Relaxed structures: Pt2SSe3

The S and Se atoms of Pt2SSe3 were arranged in different patterns on the sites that they share. All patterns used one cell of 12 atoms with 8 of these sites, and the atoms and the lattice relaxed.

Pt2SSe3 (P2/m), relaxed in PBE+D3(BJ) (VASP):
{"group": "P2/m", "cell": {"a": 4.811, "b": 7.44, "c": 6.446, "beta": 90.39}, "sites": [["Pt", "1d", 0.5, 0, 0], ["Pt", "1e", 0.5, 0.5, 0], ["Pt", "2l", 0.5, 0.2574, 0.5], ["S", "2n", 0.2604, 0.5, 0.3275], ["Se", "2m", 0.2394, 0, 0.3346], ["Se", "4o", 0.2246, 0.2506, 0.8336]]}

Pt2SSe3 (P-1), relaxed in PBE+D3(BJ) (VASP):
{"group": "P-1", "cell": {"a": 4.807, "b": 6.446, "c": 7.444, "alpha": 90.04, "beta": 90.13, "gamma": 90.01}, "sites": [["Pt", "2i", 0.4973, 0.243, 0.1212], ["Pt", "2i", 0.4989, 0.2481, 0.6284], ["S", "2i", 0.2555, 0.0832, 0.8734], ["Se", "2i", 0.2251, 0.0825, 0.3755], ["Se", "2i", 0.2296, 0.5803, 0.1234], ["Se", "2i", 0.2384, 0.5877, 0.6263]]}
